Relaxed structures: BaNi2Cd

In BaNi2Cd, every Ba atom was replaced by Ca or Sr. Each began in the structure of BaNi2Cd, and the atoms and the lattice relaxed within its symmetry.

BaNi2Cd (R-3m), relaxed in TM (VASP):
{"group": "R-3m", "cell": {"a": 4.418, "c": 15.905}, "sites": [["Ba", "3a", 0, 0, 0], ["Cd", "3b", 0, 0, 0.5], ["Ni", "6c", 0, 0, 0.1825]]}

BaNi2Cd (R-3m), relaxed in r2SCAN+rVV10 (our DFT code):
{"group": "R-3m", "cell": {"a": 4.414, "c": 15.966}, "sites": [["Ba", "3a", 0, 0, 0], ["Cd", "3b", 0, 0, 0.5], ["Ni", "6c", 0, 0, 0.1805]]}

CaNi2Cd (R-3m), relaxed in PBEsol (our DFT code):
{"group": "R-3m", "cell": {"a": 4.327, "c": 14.137}, "sites": [["Ca", "3a", 0, 0, 0], ["Cd", "3b", 0, 0, 0.5], ["Ni", "6c", 0, 0, 0.1887]]}

CaNi2Cd (R-3m), relaxed in TM (VASP):
{"group": "R-3m", "cell": {"a": 4.342, "c": 14.081}, "sites": [["Ca", "3a", 0, 0, 0], ["Cd", "3b", 0, 0, 0.5], ["Ni", "6c", 0, 0, 0.1922]]}

CaNi2Cd (R-3m), relaxed in r2SCAN+rVV10 (our DFT code):
{"group": "R-3m", "cell": {"a": 4.335, "c": 14.212}, "sites": [["Ca", "3a", 0, 0, 0], ["Cd", "3b", 0, 0, 0.5], ["Ni", "6c", 0, 0, 0.1881]]}

CaNi2Cd (R-3m), relaxed in HSE06 (our DFT code):
{"group": "R-3m", "cell": {"a": 4.385, "c": 14.134}, "sites": [["Ca", "3a", 0, 0, 0], ["Cd", "3b", 0, 0, 0.5], ["Ni", "6c", 0, 0, 0.1914]]}

SrNi2Cd (R-3m), relaxed in PBEsol (our DFT code):
{"group": "R-3m", "cell": {"a": 4.352, "c": 15.225}, "sites": [["Cd", "3b", 0, 0, 0.5], ["Ni", "6c", 0, 0, 0.1849], ["Sr", "3a", 0, 0, 0]]}

SrNi2Cd (R-3m), relaxed in LDA (VASP):
{"group": "R-3m", "cell": {"a": 4.312, "c": 14.953}, "sites": [["Cd", "3b", 0, 0, 0.5], ["Ni", "6c", 0, 0, 0.1854], ["Sr", "3a", 0, 0, 0]]}

SrNi2Cd (R-3m), relaxed in TM (VASP):
{"group": "R-3m", "cell": {"a": 4.367, "c": 15.272}, "sites": [["Cd", "3b", 0, 0, 0.5], ["Ni", "6c", 0, 0, 0.1869], ["Sr", "3a", 0, 0, 0]]}

SrNi2Cd (R-3m), relaxed in r2SCAN+rVV10 (our DFT code):
{"group": "R-3m", "cell": {"a": 4.358, "c": 15.34}, "sites": [["Cd", "3b", 0, 0, 0.5], ["Ni", "6c", 0, 0, 0.1846], ["Sr", "3a", 0, 0, 0]]}

SrNi2Cd (R-3m), relaxed in HSE06 (our DFT code):
{"group": "R-3m", "cell": {"a": 4.416, "c": 15.212}, "sites": [["Cd", "3b", 0, 0, 0.5], ["Ni", "6c", 0, 0, 0.1871], ["Sr", "3a", 0, 0, 0]]}

CaNi2Cd (R-3m), held on the lattice of BaNi2Cd, relaxed in r2SCAN (our DFT code):
{"group": "R-3m", "cell": {"a": 4.435, "c": 16.117}, "sites": [["Ca", "3a", 0, 0, 0], ["Cd", "3b", 0, 0, 0.5], ["Ni", "6c", 0, 0, 0.1791]]}

CaNi2Cd (R-3m), held on the lattice of BaNi2Cd, relaxed in PBEsol (our DFT code):
{"group": "R-3m", "cell": {"a": 4.403, "c": 15.808}, "sites": [["Ca", "3a", 0, 0, 0], ["Cd", "3b", 0, 0, 0.5], ["Ni", "6c", 0, 0, 0.1803]]}

CaNi2Cd (R-3m), held on the lattice of BaNi2Cd, relaxed in TM (VASP):
{"group": "R-3m", "cell": {"a": 4.417, "c": 15.878}, "sites": [["Ca", "3a", 0, 0, 0], ["Cd", "3b", 0, 0, 0.5], ["Ni", "6c", 0, 0, 0.1827]]}

CaNi2Cd (R-3m), held on the lattice of BaNi2Cd, relaxed in r2SCAN+rVV10 (our DFT code):
{"group": "R-3m", "cell": {"a": 4.414, "c": 15.967}, "sites": [["Ca", "3a", 0, 0, 0], ["Cd", "3b", 0, 0, 0.5], ["Ni", "6c", 0, 0, 0.1799]]}

CaNi2Cd (R-3m), held on the lattice of BaNi2Cd, relaxed in HSE06 (our DFT code):
{"group": "R-3m", "cell": {"a": 4.47, "c": 15.933}, "sites": [["Ca", "3a", 0, 0, 0], ["Cd", "3b", 0, 0, 0.5], ["Ni", "6c", 0, 0, 0.1825]]}
